NaLi3Mn4O8 (C2/m)

The starting structure is that of LiNiO2 (C2/m), with Ni replaced by Mn, and the Li on one of its sites replaced by Na.

VASP relaxed the atoms and the lattice in PBE+U, with PBE PAW potentials (Li_sv, O, Na_pv, Mn_pv), a 520 eV cutoff, Gaussian smearing of 0.05 eV, U = 3.9 eV on Mn d and 5×5×5 k-points along the computed cell's own vectors. r2SCAN was run once at that geometry, with no U, from the same starting spins. The spins are collinear and spin–orbit coupling is left out, so no moment has an orbital part. An atom's moment is the part within a sphere round it, so the atoms' moments needn't add up to the cell's. In a test, such moments on V to Ni lay typically 0.2 to 0.4 μB from measured ordered moments. In a test, a search of spin orders like the one below ended with antiparallel spins for three in four known antiferromagnets, and with parallel ones for seven in eight ferromagnets.

Computing times, on virtual CPUs of a shared Intel Xeon server
Method | k-points | Work | Runs | Total CPU time
PBE+U (VASP) | 5×5×5 | 1 cell of 16 atoms, relaxed | 6 | 76 min
r2SCAN (VASP) | 5×5×5 | 1 cell of 16 atoms, fixed geometry | 1 | 36 min
A total includes any relaxation, mostly from another method's geometry, and further runs for band edges, spin states, other properties or references, whose cells and meshes can differ.

A machine-learned potential finds that the relaxed structure, once disturbed, distorts and gains about 25 meV per atom or more. The PBE+U formation energy is against the pure elements, each relaxed by the same method but with no U on Mn. It includes the fitted corrections of Wang et al. (2021) that the Materials Project uses: −0.687 eV for each O and −1.668 eV for each Mn. In a test on known compounds, such values lay typically 0.05 eV per atom from measured enthalpies, and over 0.18 in one case of ten. It doesn't show whether the crystal is stable against other compounds.

The crystal is monoclinic (C2/m). Its 16-atom cell in JSON:
{"lattice_angstrom": [[5.1968, -3.1119, -0.1381], [5.1968, 3.1119, -0.1381], [-3.6843, 0.0, 4.9853]], "species": ["Li", "Li", "Li", "O", "O", "O", "O", "O", "O", "O", "O", "Na", "Mn", "Mn", "Mn", "Mn"], "fractional": [[0.5, 0.5, 0.0], [0.5, 0.0, 0.0], [0.0, 0.5, 0.0], [0.2356, 0.2356, 0.7399], [0.2211, 0.7505, 0.7411], [0.2329, 0.2329, 0.257], [0.2495, 0.7789, 0.2589], [0.7505, 0.2211, 0.7411], [0.7671, 0.7671, 0.743], [0.7789, 0.2495, 0.2589], [0.7644, 0.7644, 0.2601], [0.5, 0.5, 0.5], [0.0, 0.0, 0.0], [0.5, 0.0, 0.5], [0.0, 0.5, 0.5], [0.0, 0.0, 0.5]]}

Spin moments in μB, in the same order of atoms:
PBE+U: 0.00 0.00 0.00 −0.08 0.06 −0.02 0.06 0.06 −0.02 0.06 −0.08 0.00 3.81 −3.84 −3.84 3.86
r2SCAN: 0.00 0.00 0.00 −0.09 0.06 −0.03 0.06 0.06 −0.03 0.06 −0.09 0.00 3.66 −3.69 −3.69 3.71

Net spin moment of the 16-atom cell: PBE+U gives 0.00 μB, r2SCAN gives 0.00 μB
Formation energy: PBE+U gives −2.088 eV/atom
Volume: PBE+U gives 9.88 Å³ per atom

In PBE+U the state given has antiparallel spins that cancel, and a gap at the computed k-points. Its spins started with sizes of 5 μB on Mn. The crystal was first relaxed from a start with parallel spins, and two other patterns of signs were then tried at that geometry. The lower lay 53 meV per atom of Mn below the first state, so it was relaxed in its turn and is the one given. The first had parallel spins, with a net moment of 16.00 μB for this cell. An order that wasn't tried may lie lower. The relaxation kept the symmetry of the atoms and their starting spins. Any distortions of under 0.02 Å were then averaged out.